Relaxed structures: YPt2Al3

In YPt2Al3, every Y atom was replaced by Sc, La or Lu. Each began in the structure of YPt2Al3, and the atoms and the lattice relaxed within its symmetry.

YPt2Al3 (P6/mmm), relaxed in LDA (VASP):
{"group": "P6/mmm", "cell": {"a": 5.311, "c": 4.151}, "sites": [["Al", "3g", 0, 0.5, 0.5], ["Pt", "2c", "1/3", "2/3", 0], ["Y", "1a", 0, 0, 0]]}

YPt2Al3 (P6/mmm), relaxed in SOGGA (VASP):
{"group": "P6/mmm", "cell": {"a": 5.327, "c": 4.173}, "sites": [["Al", "3g", 0, 0.5, 0.5], ["Pt", "2c", "1/3", "2/3", 0], ["Y", "1a", 0, 0, 0]]}

YPt2Al3 (P6/mmm), relaxed in r2SCAN+SOC (our DFT code):
{"group": "P6/mmm", "cell": {"a": 5.368, "c": 4.181}, "sites": [["Al", "3g", 0, 0.5, 0.5], ["Pt", "2c", "1/3", "2/3", 0], ["Y", "1a", 0, 0, 0]]}

ScPt2Al3 (P6/mmm), unstable to distortion according to a learned potential, relaxed in PBEsol (our DFT code):
{"group": "P6/mmm", "cell": {"a": 5.226, "c": 4.167}, "sites": [["Al", "3g", 0, 0.5, 0.5], ["Pt", "2c", "1/3", "2/3", 0], ["Sc", "1a", 0, 0, 0]]}

ScPt2Al3 (P6/mmm), unstable to distortion according to a learned potential, relaxed in LDA (VASP):
{"group": "P6/mmm", "cell": {"a": 5.189, "c": 4.146}, "sites": [["Al", "3g", 0, 0.5, 0.5], ["Pt", "2c", "1/3", "2/3", 0], ["Sc", "1a", 0, 0, 0]]}

ScPt2Al3 (P6/mmm), unstable to distortion according to a learned potential, relaxed in r2SCAN+SOC (our DFT code):
{"group": "P6/mmm", "cell": {"a": 5.243, "c": 4.169}, "sites": [["Al", "3g", 0, 0.5, 0.5], ["Pt", "2c", "1/3", "2/3", 0], ["Sc", "1a", 0, 0, 0]]}

ScPt2Al3 (P6/mmm), unstable to distortion according to a learned potential, relaxed in HSE06 (our DFT code):
{"group": "P6/mmm", "cell": {"a": 5.244, "c": 4.17}, "sites": [["Al", "3g", 0, 0.5, 0.5], ["Pt", "2c", "1/3", "2/3", 0], ["Sc", "1a", 0, 0, 0]]}

LaPt2Al3 (P6/mmm), relaxed in LDA (VASP):
{"group": "P6/mmm", "cell": {"a": 5.474, "c": 4.146}, "sites": [["Al", "3g", 0, 0.5, 0.5], ["La", "1a", 0, 0, 0], ["Pt", "2c", "1/3", "2/3", 0]]}

LaPt2Al3 (P6/mmm), relaxed in HSE06 (our DFT code):
{"group": "P6/mmm", "cell": {"a": 5.534, "c": 4.188}, "sites": [["Al", "3g", 0, 0.5, 0.5], ["La", "1a", 0, 0, 0], ["Pt", "2c", "1/3", "2/3", 0]]}

LuPt2Al3 (P6/mmm), relaxed in PBEsol (our DFT code):
{"group": "P6/mmm", "cell": {"a": 5.287, "c": 4.178}, "sites": [["Al", "3g", 0, 0.5, 0.5], ["Lu", "1a", 0, 0, 0], ["Pt", "2c", "1/3", "2/3", 0]]}

LuPt2Al3 (P6/mmm), relaxed in LDA (VASP):
{"group": "P6/mmm", "cell": {"a": 5.25, "c": 4.157}, "sites": [["Al", "3g", 0, 0.5, 0.5], ["Lu", "1a", 0, 0, 0], ["Pt", "2c", "1/3", "2/3", 0]]}

LuPt2Al3 (P6/mmm), relaxed in SOGGA (VASP):
{"group": "P6/mmm", "cell": {"a": 5.271, "c": 4.177}, "sites": [["Al", "3g", 0, 0.5, 0.5], ["Lu", "1a", 0, 0, 0], ["Pt", "2c", "1/3", "2/3", 0]]}

LuPt2Al3 (P6/mmm), relaxed in r2SCAN+SOC (our DFT code):
{"group": "P6/mmm", "cell": {"a": 5.301, "c": 4.183}, "sites": [["Al", "3g", 0, 0.5, 0.5], ["Lu", "1a", 0, 0, 0], ["Pt", "2c", "1/3", "2/3", 0]]}

LuPt2Al3 (P6/mmm), relaxed in HSE06 (our DFT code):
{"group": "P6/mmm", "cell": {"a": 5.327, "c": 4.174}, "sites": [["Al", "3g", 0, 0.5, 0.5], ["Lu", "1a", 0, 0, 0], ["Pt", "2c", "1/3", "2/3", 0]]}

ScPt2Al3 (P6/mmm), held on the lattice of YPt2Al3, relaxed in r2SCAN (our DFT code):
{"group": "P6/mmm", "cell": {"a": 5.374, "c": 4.183}, "sites": [["Al", "3g", 0, 0.5, 0.5], ["Pt", "2c", "1/3", "2/3", 0], ["Sc", "1a", 0, 0, 0]]}

ScPt2Al3 (P6/mmm), held on the lattice of YPt2Al3, relaxed in PBEsol (our DFT code):
{"group": "P6/mmm", "cell": {"a": 5.346, "c": 4.173}, "sites": [["Al", "3g", 0, 0.5, 0.5], ["Pt", "2c", "1/3", "2/3", 0], ["Sc", "1a", 0, 0, 0]]}

ScPt2Al3 (P6/mmm), held on the lattice of YPt2Al3, relaxed in LDA (VASP):
{"group": "P6/mmm", "cell": {"a": 5.311, "c": 4.151}, "sites": [["Al", "3g", 0, 0.5, 0.5], ["Pt", "2c", "1/3", "2/3", 0], ["Sc", "1a", 0, 0, 0]]}

ScPt2Al3 (P6/mmm), held on the lattice of YPt2Al3, relaxed in r2SCAN+SOC (our DFT code):
{"group": "P6/mmm", "cell": {"a": 5.368, "c": 4.181}, "sites": [["Al", "3g", 0, 0.5, 0.5], ["Pt", "2c", "1/3", "2/3", 0], ["Sc", "1a", 0, 0, 0]]}

ScPt2Al3 (P6/mmm), held on the lattice of YPt2Al3, relaxed in HSE06 (our DFT code):
{"group": "P6/mmm", "cell": {"a": 5.378, "c": 4.17}, "sites": [["Al", "3g", 0, 0.5, 0.5], ["Pt", "2c", "1/3", "2/3", 0], ["Sc", "1a", 0, 0, 0]]}
